Relaxed structures: TaSi3C4

In TaSi3C4, one C atom in 16 (site 3 of 4) was replaced by B or N. All runs used one cell of 32 atoms, in which the atoms and the lattice relaxed.

TaSi3C4 (P3m1), relaxed in r2SCAN (VASP):
{"group": "P3m1", "cell": {"a": 3.151, "c": 10.563}, "sites": [["C", "1a", 0, 0, 0.5065], ["C", "1a", 0, 0, 0.9801], ["C", "1b", "1/3", "2/3", 0.2717], ["C", "1c", "2/3", "1/3", 0.7434], ["Si", "1a", 0, 0, 0.6885], ["Si", "1b", "1/3", "2/3", 0.45], ["Si", "1c", "2/3", "1/3", 0.9265], ["Ta", "1a", 0, 0, 0.1853]]}

B substituting for C (site 3 of 4) in TaSi3C4 (P3m1), 1 in 16, relaxed in r2SCAN (VASP):
{"group": "P3m1", "cell": {"a": 6.355, "c": 10.519}, "sites": [["B", "1a", 0, 0, 0.4977], ["C", "1a", 0, 0, 0.9858], ["C", "1b", "1/3", "2/3", 0.7437], ["C", "1c", "2/3", "1/3", 0.2733], ["C", "3d", 0.0008, 0.5004, 0.9814], ["C", "3d", 0.0016, 0.5008, 0.506], ["C", "3d", 0.172, 0.3439, 0.2667], ["C", "3d", 0.3341, 0.167, 0.7453], ["Si", "1a", 0, 0, 0.6869], ["Si", "1b", "1/3", "2/3", 0.9253], ["Si", "1c", "2/3", "1/3", 0.4526], ["Si", "3d", 0.1698, 0.3396, 0.4499], ["Si", "3d", 0.331, 0.1655, 0.9275], ["Si", "3d", 0.5003, 0.0005, 0.6883], ["Ta", "1a", 0, 0, 0.1948], ["Ta", "3d", 0.5025, 0.005, 0.1842]]}

B substituting for C (site 3 of 4) in TaSi3C4 (P3m1), 1 in 16, relaxed in PBEsol (VASP):
{"group": "P3m1", "cell": {"a": 6.344, "c": 10.504}, "sites": [["B", "1a", 0, 0, 0.4959], ["C", "1a", 0, 0, 0.9875], ["C", "1b", "1/3", "2/3", 0.7437], ["C", "1c", "2/3", "1/3", 0.2751], ["C", "3d", 0.001, 0.5005, 0.9812], ["C", "3d", 0.0018, 0.5009, 0.5064], ["C", "3d", 0.1733, 0.3466, 0.2659], ["C", "3d", 0.3335, 0.1668, 0.7452], ["Si", "1a", 0, 0, 0.6862], ["Si", "1b", "1/3", "2/3", 0.9255], ["Si", "1c", "2/3", "1/3", 0.4539], ["Si", "3d", 0.1704, 0.3407, 0.4495], ["Si", "3d", 0.3306, 0.1653, 0.9279], ["Si", "3d", 0.5001, 0.0002, 0.6887], ["Ta", "1a", 0, 0, 0.1968], ["Ta", "3d", 0.5038, 0.0076, 0.183]]}

N substituting for C (site 3 of 4) in TaSi3C4 (P3m1), 1 in 16, relaxed in r2SCAN (VASP):
{"group": "P3m1", "cell": {"a": 6.273, "c": 10.587}, "sites": [["C", "1a", 0, 0, 0.977], ["C", "1b", "1/3", "2/3", 0.7433], ["C", "1c", "2/3", "1/3", 0.271], ["C", "3d", 0.1643, 0.3286, 0.2754], ["C", "3d", 0.3327, 0.1664, 0.7418], ["C", "3d", 0.5003, 0.0006, 0.9781], ["C", "3d", 0.5008, 0.0016, 0.5079], ["N", "1a", 0, 0, 0.51], ["Si", "1a", 0, 0, 0.6922], ["Si", "1b", "1/3", "2/3", 0.9277], ["Si", "1c", "2/3", "1/3", 0.4473], ["Si", "3d", 0.0006, 0.5003, 0.6892], ["Si", "3d", 0.1687, 0.3374, 0.448], ["Si", "3d", 0.3333, 0.1667, 0.927], ["Ta", "1a", 0, 0, 0.1827], ["Ta", "3d", 0.0035, 0.5017, 0.1848]]}

N substituting for C (site 3 of 4) in TaSi3C4 (P3m1), 1 in 16, relaxed in PBEsol (VASP):
{"group": "P3m1", "cell": {"a": 6.261, "c": 10.583}, "sites": [["C", "1a", 0, 0, 0.9764], ["C", "1b", "1/3", "2/3", 0.7434], ["C", "1c", "2/3", "1/3", 0.2687], ["C", "3d", 0.163, 0.326, 0.2754], ["C", "3d", 0.3331, 0.1665, 0.7419], ["C", "3d", 0.5005, 0.001, 0.9792], ["C", "3d", 0.5011, 0.0021, 0.5077], ["N", "1a", 0, 0, 0.511], ["Si", "1a", 0, 0, 0.6928], ["Si", "1b", "1/3", "2/3", 0.9282], ["Si", "1c", "2/3", "1/3", 0.4466], ["Si", "3d", 0.0004, 0.5002, 0.6891], ["Si", "3d", 0.1682, 0.3363, 0.4487], ["Si", "3d", 0.334, 0.167, 0.9266], ["Ta", "1a", 0, 0, 0.1794], ["Ta", "3d", 0.0066, 0.5033, 0.1853]]}
